Relaxed structures: CsGeBiI6

In CsGeBiI6, every Cs atom was replaced by K, Rb or Tl. Each began in the structure of CsGeBiI6, and the atoms and the lattice relaxed within its symmetry.

KGeBiI6 (P312), relaxed in PBEsol:
{"group": "P312", "cell": {"a": 7.726, "c": 7.545}, "sites": [["Bi", "1f", "2/3", "1/3", 0.5], ["Ge", "1b", 0, 0, 0.5], ["I", "6l", 0.3238, 0.0334, 0.7364], ["K", "1c", "1/3", "2/3", 0]]}

KGeBiI6 (P312), relaxed in r2SCAN:
{"group": "P312", "cell": {"a": 7.813, "c": 7.689}, "sites": [["Bi", "1f", "2/3", "1/3", 0.5], ["Ge", "1b", 0, 0, 0.5], ["I", "6l", 0.3256, 0.0295, 0.732], ["K", "1c", "1/3", "2/3", 0]]}

RbGeBiI6 (P312), relaxed in PBEsol:
{"group": "P312", "cell": {"a": 7.73, "c": 7.988}, "sites": [["Bi", "1f", "2/3", "1/3", 0.5], ["Ge", "1b", 0, 0, 0.5], ["I", "6l", 0.3238, 0.0335, 0.723], ["Rb", "1c", "1/3", "2/3", 0]]}

RbGeBiI6 (P312), relaxed in r2SCAN:
{"group": "P312", "cell": {"a": 7.84, "c": 8.071}, "sites": [["Bi", "1f", "2/3", "1/3", 0.5], ["Ge", "1b", 0, 0, 0.5], ["I", "6l", 0.3257, 0.0326, 0.7213], ["Rb", "1c", "1/3", "2/3", 0]]}

TlGeBiI6 (P312), relaxed in PBEsol:
{"group": "P312", "cell": {"a": 7.667, "c": 7.439}, "sites": [["Bi", "1f", "2/3", "1/3", 0.5], ["Ge", "1b", 0, 0, 0.5], ["I", "6l", 0.3233, 0.0263, 0.7391], ["Tl", "1c", "1/3", "2/3", 0]]}

TlGeBiI6 (P312), relaxed in r2SCAN:
{"group": "P312", "cell": {"a": 7.782, "c": 7.645}, "sites": [["Bi", "1f", "2/3", "1/3", 0.5], ["Ge", "1b", 0, 0, 0.5], ["I", "6l", 0.3253, 0.0265, 0.7333], ["Tl", "1c", "1/3", "2/3", 0]]}

TlGeBiI6 (P312), held on the lattice of CsGeBiI6, relaxed in HSE06:
{"group": "P312", "cell": {"a": 7.841, "c": 8.778}, "sites": [["Bi", "1f", "2/3", "1/3", 0.5], ["Ge", "1b", 0, 0, 0.5], ["I", "6l", 0.3273, 0.0236, 0.7015], ["Tl", "1c", "1/3", "2/3", 0]]}

TlGeBiI6 (P312), held on the lattice of CsGeBiI6, relaxed in PBEsol:
{"group": "P312", "cell": {"a": 7.69, "c": 8.646}, "sites": [["Bi", "1f", "2/3", "1/3", 0.5], ["Ge", "1b", 0, 0, 0.5], ["I", "6l", 0.3245, 0.0151, 0.7041], ["Tl", "1c", "1/3", "2/3", 0]]}

TlGeBiI6 (P312), held on the lattice of CsGeBiI6, relaxed in r2SCAN:
{"group": "P312", "cell": {"a": 7.803, "c": 8.791}, "sites": [["Bi", "1f", "2/3", "1/3", 0.5], ["Ge", "1b", 0, 0, 0.5], ["I", "6l", 0.3264, 0.0181, 0.7026], ["Tl", "1c", "1/3", "2/3", 0]]}
